Relaxed structures: RuRhAl2

The Ru and Rh atoms of RuRhAl2 were arranged in different patterns on the sites that they share. All patterns used one cell of 12 atoms with 6 of these sites, and the atoms and the lattice relaxed.

RuRhAl2 (Pm), relaxed in PBEsol (VASP):
{"group": "Pm", "cell": {"a": 5.148, "b": 4.203, "c": 7.279, "beta": 90.02}, "sites": [["Al", "1a", 0.0026, 0, 0.0026], ["Al", "1a", 0.3303, 0, 0.3336], ["Al", "1a", 0.6657, 0, 0.6646], ["Al", "1b", 0.3314, 0.5, 0.8329], ["Al", "1b", 0.6702, 0.5, 0.1689], ["Al", "1b", 0.9998, 0.5, 0.4974], ["Rh", "1a", 0.5037, 0, 0.9981], ["Rh", "1b", 0.4986, 0.5, 0.5018], ["Rh", "1b", 0.8313, 0.5, 0.8333], ["Ru", "1a", 0.1651, 0, 0.6689], ["Ru", "1a", 0.8304, 0, 0.3335], ["Ru", "1b", 0.1709, 0.5, 0.1643]]}

RuRhAl2 (P2/m), P4/mmm order, relaxed in r2SCAN (VASP):
{"group": "P2/m", "cell": {"a": 2.989, "b": 4.2, "c": 4.204, "beta": 90.06}, "sites": [["Al", "1a", 0, 0, 0], ["Al", "1f", 0, 0.5, 0.5], ["Rh", "1g", 0.5, 0, 0.5], ["Ru", "1e", 0.5, 0.5, 0]]}

RuRhAl2 (P2/m), P4/mmm order, relaxed in PBE (GPAW):
{"group": "P2/m", "cell": {"a": 3.017, "b": 4.24, "c": 4.243, "beta": 90.06}, "sites": [["Al", "1a", 0, 0, 0], ["Al", "1f", 0, 0.5, 0.5], ["Rh", "1g", 0.5, 0, 0.5], ["Ru", "1e", 0.5, 0.5, 0]]}

RuRhAl2 (P2/m), P2/m order, relaxed in PBE (GPAW):
{"group": "P2/m", "cell": {"a": 5.205, "b": 4.253, "c": 7.358, "beta": 90.06}, "sites": [["Al", "1a", 0, 0, 0], ["Al", "1f", 0, 0.5, 0.5], ["Al", "2m", 0.3299, 0, 0.3282], ["Al", "2n", 0.3376, 0.5, 0.8388], ["Rh", "1h", 0.5, 0.5, 0.5], ["Rh", "2m", 0.172, 0, 0.6629], ["Ru", "1d", 0.5, 0, 0], ["Ru", "2n", 0.1609, 0.5, 0.1707]]}

RuRhAl2 (P2/m), P2/m order, relaxed in PBEsol (VASP):
{"group": "P2/m", "cell": {"a": 5.148, "b": 4.207, "c": 7.278, "beta": 90.06}, "sites": [["Al", "1a", 0, 0, 0], ["Al", "1f", 0, 0.5, 0.5], ["Al", "2m", 0.3302, 0, 0.3289], ["Al", "2n", 0.3373, 0.5, 0.8381], ["Rh", "1h", 0.5, 0.5, 0.5], ["Rh", "2m", 0.1718, 0, 0.6628], ["Ru", "1d", 0.5, 0, 0], ["Ru", "2n", 0.1611, 0.5, 0.1707]]}
